Relaxed structures: Ru2NiCu5

Hydrostatic pressure was applied to Ru2NiCu5. The atoms and the lattice relaxed at each pressure.

Ru2NiCu5 (C2/m), unstable to distortion according to a learned potential, relaxed in r2SCAN (VASP):
{"group": "C2/m", "cell": {"a": 5.445, "b": 8.563, "c": 4.885, "beta": 121.59}, "sites": [["Cu", "2c", 0, 0, 0.5], ["Cu", "4e", 0.25, 0.25, 0], ["Cu", "4f", 0.25, 0.25, 0.5], ["Ni", "2a", 0, 0, 0], ["Ru", "2b", 0, 0.5, 0], ["Ru", "2d", 0, 0.5, 0.5]]}

Ru2NiCu5 (C2/m), at 5 GPa, relaxed in r2SCAN (VASP):
{"group": "C2/m", "cell": {"a": 5.413, "b": 8.483, "c": 4.853, "beta": 121.72}, "sites": [["Cu", "2c", 0, 0, 0.5], ["Cu", "4e", 0.25, 0.25, 0], ["Cu", "4f", 0.25, 0.25, 0.5], ["Ni", "2a", 0, 0, 0], ["Ru", "2b", 0, 0.5, 0], ["Ru", "2d", 0, 0.5, 0.5]]}

Ru2NiCu5 (C2/m), at 5 GPa, relaxed in PBEsol (VASP):
{"group": "C2/m", "cell": {"a": 5.371, "b": 8.454, "c": 4.839, "beta": 121.6}, "sites": [["Cu", "2c", 0, 0, 0.5], ["Cu", "4e", 0.25, 0.25, 0], ["Cu", "4f", 0.25, 0.25, 0.5], ["Ni", "2a", 0, 0, 0], ["Ru", "2b", 0, 0.5, 0], ["Ru", "2d", 0, 0.5, 0.5]]}

Ru2NiCu5 (C2/m), at 10 GPa, relaxed in r2SCAN (VASP):
{"group": "C2/m", "cell": {"a": 5.384, "b": 8.41, "c": 4.824, "beta": 121.84}, "sites": [["Cu", "2c", 0, 0, 0.5], ["Cu", "4e", 0.25, 0.25, 0], ["Cu", "4f", 0.25, 0.25, 0.5], ["Ni", "2a", 0, 0, 0], ["Ru", "2b", 0, 0.5, 0], ["Ru", "2d", 0, 0.5, 0.5]]}

Ru2NiCu5 (C2/m), at 10 GPa, relaxed in PBEsol (VASP):
{"group": "C2/m", "cell": {"a": 5.344, "b": 8.384, "c": 4.81, "beta": 121.72}, "sites": [["Cu", "2c", 0, 0, 0.5], ["Cu", "4e", 0.25, 0.25, 0], ["Cu", "4f", 0.25, 0.25, 0.5], ["Ni", "2a", 0, 0, 0], ["Ru", "2b", 0, 0.5, 0], ["Ru", "2d", 0, 0.5, 0.5]]}

Ru2NiCu5 (C2/m), at 20 GPa, relaxed in r2SCAN (VASP):
{"group": "C2/m", "cell": {"a": 5.334, "b": 8.287, "c": 4.774, "beta": 122.03}, "sites": [["Cu", "2c", 0, 0, 0.5], ["Cu", "4e", 0.25, 0.25, 0], ["Cu", "4f", 0.25, 0.25, 0.5], ["Ni", "2a", 0, 0, 0], ["Ru", "2b", 0, 0.5, 0], ["Ru", "2d", 0, 0.5, 0.5]]}

Ru2NiCu5 (C2/m), at 20 GPa, relaxed in PBEsol (VASP):
{"group": "C2/m", "cell": {"a": 5.295, "b": 8.264, "c": 4.761, "beta": 121.92}, "sites": [["Cu", "2c", 0, 0, 0.5], ["Cu", "4e", 0.25, 0.25, 0], ["Cu", "4f", 0.25, 0.25, 0.5], ["Ni", "2a", 0, 0, 0], ["Ru", "2b", 0, 0.5, 0], ["Ru", "2d", 0, 0.5, 0.5]]}
